Relaxed structures: LaMn2GeSi

Biaxial strain was applied to LaMn2GeSi in the (001) plane. Positive strain is tensile. The atoms and the rest of the lattice relaxed, so that the only stress is the imposed one.

LaMn2GeSi (I4mm), spin-polarized, relaxed in MS-PBEl (VASP):
{"group": "I4mm", "cell": {"a": 4.012, "c": 10.957}, "sites": [["Ge", "2a", 0, 0, 0.626], ["La", "2a", 0, 0, 0.0001], ["Mn", "4b", 0, 0.5, 0.2543], ["Si", "2a", 0, 0, 0.3735]]}

LaMn2GeSi (I4mm), +0.5% biaxial strain in the (001) plane, spin-polarized, relaxed in PBEsol (VASP):
{"group": "I4mm", "cell": {"a": 4.002, "c": 10.626}, "sites": [["Ge", "2a", 0, 0, 0.6272], ["La", "2a", 0, 0, 0.9999], ["Mn", "4b", 0, 0.5, 0.2551], ["Si", "2a", 0, 0, 0.3709]]}

LaMn2GeSi (I4mm), +0.5% biaxial strain in the (001) plane, spin-polarized, relaxed in MS-PBEl (VASP):
{"group": "I4mm", "cell": {"a": 4.032, "c": 10.905}, "sites": [["Ge", "2a", 0, 0, 0.6261], ["La", "2a", 0, 0, 0.0001], ["Mn", "4b", 0, 0.5, 0.2542], ["Si", "2a", 0, 0, 0.3734]]}

LaMn2GeSi (I4mm), +1% biaxial strain in the (001) plane, spin-polarized, relaxed in PBEsol (VASP):
{"group": "I4mm", "cell": {"a": 4.022, "c": 10.57}, "sites": [["Ge", "2a", 0, 0, 0.6273], ["La", "2a", 0, 0, 0], ["Mn", "4b", 0, 0.5, 0.2551], ["Si", "2a", 0, 0, 0.3707]]}

LaMn2GeSi (I4mm), +1% biaxial strain in the (001) plane, spin-polarized, relaxed in MS-PBEl (VASP):
{"group": "I4mm", "cell": {"a": 4.052, "c": 10.847}, "sites": [["Ge", "2a", 0, 0, 0.626], ["La", "2a", 0, 0, 0.0002], ["Mn", "4b", 0, 0.5, 0.2543], ["Si", "2a", 0, 0, 0.3735]]}

LaMn2GeSi (I4mm), +1.5% biaxial strain in the (001) plane, spin-polarized, relaxed in PBEsol (VASP):
{"group": "I4mm", "cell": {"a": 4.042, "c": 10.513}, "sites": [["Ge", "2a", 0, 0, 0.6275], ["La", "2a", 0, 0, 0.0001], ["Mn", "4b", 0, 0.5, 0.2551], ["Si", "2a", 0, 0, 0.3704]]}

LaMn2GeSi (I4mm), +1.5% biaxial strain in the (001) plane, spin-polarized, relaxed in MS-PBEl (VASP):
{"group": "I4mm", "cell": {"a": 4.072, "c": 10.791}, "sites": [["Ge", "2a", 0, 0, 0.6258], ["La", "2a", 0, 0, 0.0004], ["Mn", "4b", 0, 0.5, 0.2543], ["Si", "2a", 0, 0, 0.3735]]}

LaMn2GeSi (I4mm), +1.5% biaxial strain in the (001) plane, other dimensions held, spin-polarized, relaxed in PBEsol (VASP):
{"group": "I4mm", "cell": {"a": 4.042, "c": 10.684}, "sites": [["Ge", "2a", 0, 0, 0.6282], ["La", "2a", 0, 0, 0.9999], ["Mn", "4b", 0, 0.5, 0.2551], ["Si", "2a", 0, 0, 0.3699]]}

LaMn2GeSi (I4mm), +1.5% biaxial strain in the (001) plane, other dimensions held, spin-polarized, relaxed in MS-PBEl (VASP) (doubtful):
{"group": "I4mm", "cell": {"a": 4.072, "c": 10.958}, "sites": [["Ge", "2a", 0, 0, 0.617], ["La", "2a", 0, 0, 0.0012], ["Mn", "4b", 0, 0.5, 0.254], ["Si", "2a", 0, 0, 0.3819]]}
